Computed properties of MgCdCl2 (C2/m)

MgCdCl2 was built from MgHgCl2 (R-3m) by replacing Hg by Cd, then relaxing it anew from a structure of space group C2/m.

We optimised the atoms and lattice with plane-wave rVV10 in our DFT code, keeping the symmetry. We then ran the hybrid HSE06 (our DFT code) and TASK (VASP) on the result. For comparison we relaxed it with r2SCAN+rVV10 (VASP).

Computing times, on virtual CPUs of a shared AMD EPYC server
Method | k-points | One run
rVV10 (our DFT code) | 9×9×3 | 26 s on 1 CPU
r2SCAN+rVV10 (VASP) | 9×9×3 | not given
TASK (VASP) | 9×9×3 | not given
HISS (our DFT code) | 5×5×2 | 36 s on 1 CPU
HSE06 (our DFT code) | 5×5×2 | 25 s on 1 CPU
RPA@r2SCAN (VASP) | n/a | not given
One run is the wall time to compute the 4-atom cell from scratch, at fixed geometry with those k-points, plus any analysis of its bands, orbitals and charges, which differs between methods. Semilocal runs correct the energies, forces and stresses of HISS (our DFT code) and HSE06 (our DFT code) for a coarse k-mesh, and a single run's time leaves them out. The RPA's time for a cell covers about twenty starts of its program, on the primitive cell and several k-meshes, which count as one run.

The relaxed crystal lies within 0.1 Å of the higher symmetry R-3m. In a test of crystals so near a higher symmetry, about one in twenty had stopped over 1 meV per atom short of its minimum. TASK is a meta-GGA for band gaps, whose exchange depends strongly on the kinetic energy density, with LDA correlation. The HSE06 k-mesh is coarse, which can put its gap about 0.05 eV off. The geometry comes from the rVV10 functional, which tends to make lattice constants too large, by up to about 3%.

The crystal is monoclinic, C2/m (No. 12), with a = 6.244 Å, b = 3.605 Å, c = 9.578 Å, β = 102.4°. Its sites are Mg 2a (0, 0, 0); Cl 4i (0.716, 0, 0.150); Cd 2d (0, 1/2, 1/2). Mg has 6 Cl at 2.51 Å.

At 0 K, rVV10 finds no imaginary vibration at the zone centre, though rVV10 in the program VASP finds a vibration that is very soft or unstable. The RPA's numerical error is about 5 meV per atom in a crystal with a clear gap and 15 in one without, or at times three times that, so it doesn't resolve smaller differences. In RPA@r2SCAN (VASP), at the rVV10 geometry and so with some strain energy, this crystal's formation energy from the elements is −1.474 eV/atom, and another structure, of space group R-3m, lies 21 meV/atom higher.

Property | Method and value
Band gap (eV) | rVV10 gives 0.42, HSE06 gives 0.43, r2SCAN+rVV10 gives 0.09, TASK gives 0.91
Formation energy (eV/atom) | rVV10 gives −1.446, r2SCAN+rVV10 gives −1.465
Volume per atom (Å³) | rVV10 gives 26.32, r2SCAN+rVV10 gives 25.25
Bulk modulus (GPa) | rVV10 gives 17, r2SCAN+rVV10 gives 18
Harmonic-mean hole mass (m_e) | rVV10 gives 0.36, HSE06 gives 0.29, TASK gives 0.37
Shear modulus (GPa) | rVV10 gives 7, r2SCAN+rVV10 gives 9
Highest TO phonon at Γ (cm⁻¹) | rVV10 gives 356, r2SCAN+rVV10 gives 381

In rVV10 the gap is indirect; the valence edge is mainly Cd s; the conduction edge is mainly Cd p. Local-orbital vdW-DF-C09 in the program SIESTA disagrees on the volume per atom, giving 23.30 Å³.